Monoclinic Ag2Sb2MnSe6 from first principles

This crystal was modelled from Ag2Sb2MnS6 (C2/m) by replacing S by Se.

r2SCAN: meta-GGA DFT (our DFT code), gave the structure
HSE06: hybrid DFT (our DFT code), relaxed for itself

Computing times, on virtual CPUs of a shared AMD EPYC server
Method | k-points | One run
r2SCAN (our DFT code) | 6×6×5 | 2.6 min on 2 CPUs
MS0 (VASP) | 6×6×5 | not given
r2SCAN+rVV10 (our DFT code) | 6×6×5 | 80 s on 2 CPUs
HSE06 (our DFT code) | 6×6×5 | 1.7 min on 16 CPUs
PBEsol+DMFT (w2dynamics) | 6×6×6 | not given
One run is the wall time to compute the 11-atom cell from scratch, at fixed geometry with those k-points, plus any analysis of its bands, orbitals and charges, which differs between methods. DMFT's k-points and times are for primitive cells, which can have fewer atoms, and one run covers its bands and all the iterations of its loop.

r2SCAN tends to overstate a metal's moments. The formation energy's elemental references include antiferromagnetic fcc Mn. HSE06 tends to make a metal's bands too wide and its moments too large, so a GGA is often nearer to measurement. Bulk Ag2Sb2MnSe6 was computed with parallel spins. At its relaxed geometry under PBEsol, the lower of two antiparallel starts ends about 40 meV per magnetic atom higher, and no other order was tried. That test may not hold for r2SCAN, which finds much larger moments.

The crystal is monoclinic (C2/m). Its primitive cell in JSON:
{"lattice_angstrom": [[3.425, -5.8637, 0.0102], [3.425, 5.8637, 0.0102], [-2.4991, 0.0, 6.5389]], "species": ["Se", "Se", "Se", "Se", "Se", "Se", "Mn", "Ag", "Ag", "Sb", "Sb"], "fractional": [[0.2175, 0.2175, 0.2581], [0.7825, 0.7825, 0.7419], [0.0844, 0.4093, 0.7416], [0.9156, 0.5907, 0.2584], [0.5907, 0.9156, 0.2584], [0.4093, 0.0844, 0.7416], [0.0, 0.0, 0.5], [0.8273, 0.1727, 0.0], [0.1727, 0.8273, 0.0], [0.6689, 0.3311, 0.5], [0.3311, 0.6689, 0.5]]}

At 0 K, PBEsol in our DFT code finds no imaginary vibration at the zone centre, though the machine-learned potential MACE-MPA-0 finds a vibration that is very soft or unstable.

Method | Formation energy (eV/atom) | Spin moment per atom (μB) | Volume per atom (Å³) | Bulk modulus (GPa)
r2SCAN | −0.334 | 0.38 | 23.90 | 49
HSE06 | −0.320 | 0.43 | 24.06 | n/a

It has no band gap in r2SCAN. It has none in HSE06 either. Dynamical mean-field theory (PBEsol+DMFT in w2dynamics; U = 6 eV and J = 0.76 eV on Mn d; a static U of 2 eV on Sb p and 3 eV on Se p) describes the paramagnet at 600 K. Such results depend on U and J, and some true Mott insulators stay metals. The paramagnet is a metal whose carriers scatter off the localised d electrons of Mn, so no mass enhancement is given. It has unscreened d moments of up to 4.4 μB.